La2Rh4GaAl3 (P-4m2)

This crystal was modelled from La2Pt4GaAl3 (P-4m2) by replacing Pt by Rh.

The geometry is from PBEsol (our DFT code, 420 eV cutoff) under symmetry constraints. Values from the hybrid HSE06 (our DFT code), the machine-learned potential PET-OMat-S and r2SCAN (our DFT code) follow a separate relaxation.

Computing times, on virtual CPUs of a shared AMD EPYC server
Method | k-points | One run
PBEsol (our DFT code) | 8×8×3 | 25 s on 1 CPU
r2SCAN (our DFT code) | 8×8×3 | 56 s on 1 CPU
mBEEF (VASP) | 8×8×3 | not given
HSE06 (our DFT code) | 8×8×3 | 75 s on 6 CPUs
PET-OMat-S | n/a | under 1 s on 1 CPU
One run is the wall time to compute the 10-atom cell from scratch, at fixed geometry with those k-points, plus any analysis of its bands, orbitals and charges, which differs between methods.

HSE06 tends to make a metal's bands too wide and its moments too large, so a GGA is often nearer to measurement. The density of states is a broadened average over interpolated bands, and can be 20% or more from the value at the Fermi level itself.

data_La2Rh4GaAl3
_symmetry_space_group_name_H-M 'P-4m2'
_symmetry_Int_Tables_number 115
_cell_length_a 4.297
_cell_length_b 4.297
_cell_length_c 9.985
_cell_angle_alpha 90
_cell_angle_beta 90
_cell_angle_gamma 90
loop_
_atom_site_label
_atom_site_fract_x
_atom_site_fract_y
_atom_site_fract_z
Al1 0 0 0.5
Al2 0.5 0 0.1188
Ga1 0.5 0.5 0.5
La1 0 0.5 0.2409
Rh1 0 0 0
Rh2 0.5 0.5 0
Rh3 0.5 0 0.3697

Property | PBEsol | HSE06 | PET-OMat-S | r2SCAN
Formation energy (eV/atom) | −0.833 | −1.056 | −0.875 | −0.926
Volume per atom (Å³) | 18.44 | 18.71 | 19.11 | 18.85
Bulk modulus (GPa) | 123 | 122 | 109 | 120
Density of states at E_F (states/eV per atom) | 0.55 | 0.41 | n/a | 0.51
Shear modulus (GPa) | 31 | 35 | 26 | 34
Debye temperature from elasticity (K) | 257 | 275 | 239 | 270
Highest phonon at Γ (cm⁻¹) | 344 | 345 | 327 | 339

It has no band gap in PBEsol. It has none in HSE06 either.

At 0 K, PBEsol finds no imaginary vibration at the zone centre.